Crystal record: NiAuPd2In2 (P3m1)

This crystal was modelled from NiAuCu2In2 (P3m1; itself made from Cu2In by substitution) by replacing Cu by Pd.

Method
Structure relaxed by PBEsol in the program GPAW. Relaxed separately: the machine-learned potential SevenNet-0 and BLYP (VASP).

Computing times, on virtual CPUs of a shared server
Method | k-points | One run
PBEsol (GPAW) | 10×10×7 | 2 min on 6 CPUs
BLYP (VASP) | 10×10×7 | not given
rSCAN (VASP) | 10×10×7 | not given
SevenNet-0 | n/a | under 1 s on 1 CPU
One run is the wall time to compute the 6-atom cell from scratch, at fixed geometry with those k-points, plus any analysis of its bands, orbitals and charges, which differs between methods.

A machine-learned potential finds that this structure, once disturbed, distorts and gains at least 6 meV per atom. The density of states is a broadened average over interpolated bands, and can be 20% or more from the value at the Fermi level itself. The properties listed below are for a state with no moment on Ni.

Properties
Method | Formation energy (eV/atom) | Volume per atom (Å³) | Bulk modulus (GPa) | Density of states at E_F (states/eV per atom)
PBEsol | −0.348 | 15.95 | n/a | 0.44
SevenNet-0 | −0.343 | 16.75 | 126 | n/a
BLYP | −0.242 | 17.97 | n/a | 0.48

It has no band gap in PBEsol, and the states at the Fermi level are mainly Ni d and Pd d.

Stability
At 0 K, SevenNet-0 finds no imaginary vibration in a supercell of 48 atoms.

Structure
Trigonal, P3m1 (No. 156), with a = 4.463 Å, c = 5.547 Å
Ni 1c (2/3, 1/3, 0.190)
Pd 1a (0, 0, 0.505), 1b (1/3, 2/3, 0.804)
In 1c (2/3, 1/3, 0.689), 1b (1/3, 2/3, 0.299)
Au 1a (0, 0, 0.014)